Crystal record: FeGaAlO4 (Imma)

The starting structure is that of FeGa2O4 (Imma), with the Ga on one of its sites replaced by Al.

VASP relaxed the atoms and the lattice in PBE+U, with PBE PAW potentials (O, Al, Fe_pv, Ga_d), a 520 eV cutoff, Gaussian smearing of 0.05 eV, U = 5.3 eV on Fe d and 5×5×5 k-points along the computed cell's own vectors. r2SCAN was run once at that geometry, with no U, from the same starting spins. The spins are collinear and spin–orbit coupling is left out, so no moment has an orbital part. An atom's moment is the part within a sphere round it, so the atoms' moments needn't add up to the cell's. In a test, such moments on V to Ni lay typically 0.2 to 0.4 μB from measured ordered moments. In a test, a search of spin orders like the one below ended with antiparallel spins for three in four known antiferromagnets, and with parallel ones for seven in eight ferromagnets.

Computing times, on virtual CPUs of a shared Intel Xeon server
Method | k-points | Work | Runs | Total CPU time
PBE+U (VASP) | 5×5×5 | 1 cell of 14 atoms, relaxed | 7 | 4.9 h
r2SCAN (VASP) | 5×5×5 | 1 cell of 14 atoms, fixed geometry | 1 | 31 min
A total includes any relaxation, mostly from another method's geometry, and further runs for band edges, spin states, other properties or references, whose cells and meshes can differ.

The PBE+U formation energy is against the pure elements, each relaxed by the same method but with no U on Fe. It includes the fitted corrections of Wang et al. (2021) that the Materials Project uses: −0.687 eV for each O and −2.256 eV for each Fe. In a test on known compounds, such values lay typically 0.05 eV per atom from measured enthalpies, and over 0.18 in one case of ten. It doesn't show whether the crystal is stable against other compounds.

The crystal is orthorhombic (Imma). Its 14-atom cell in fractional coordinates:
a, b, c = 5.912, 5.912, 5.912 Å; α, β, γ = 121.31°, 119.03°, 89.72°
O 0.7435 0.7365 0.4931
O 0.7435 0.2504 0.0069
O 0.2565 0.7496 0.9931
O 0.2565 0.2635 0.5069
O 0.2453 0.7394 0.5059
O 0.7334 0.7394 0.9941
O 0.2666 0.2606 0.0059
O 0.7547 0.2606 0.4941
Al 0.3852 0.1352 0.25
Al 0.6148 0.8648 0.75
Fe 0 0 0.5
Fe 0 0.5 0
Ga 0 0.5 0.5
Ga 0.5 0.5 0

Spin moments in μB, in the same order of atoms:
PBE+U: 0.02 −0.02 −0.02 0.02 0.00 0.00 0.00 0.00 0.00 0.00 3.72 −3.72 0.00 0.00
r2SCAN: 0.04 −0.04 −0.04 0.04 0.00 0.00 0.00 0.00 0.00 0.00 3.60 −3.60 0.00 0.00

Net spin moment of the 14-atom cell: PBE+U gives 0.00 μB, r2SCAN gives 0.00 μB
Formation energy: PBE+U gives −2.426 eV/atom
Volume: PBE+U gives 10.40 Å³ per atom

In PBE+U the state given has antiparallel spins that cancel, and a gap at the computed k-points. Its spins started with sizes of 5 μB on Fe. The crystal was first relaxed from a start with parallel spins, and two other patterns of signs were then tried at that geometry. The lower lay 17 meV per atom of Fe below the first state, so it was relaxed in its turn and is the one given. The first had parallel spins, with a net moment of 8.00 μB for this cell. An order that wasn't tried may lie lower. The relaxation kept the symmetry of the atoms and their starting spins. Any distortions of under 0.02 Å were then averaged out.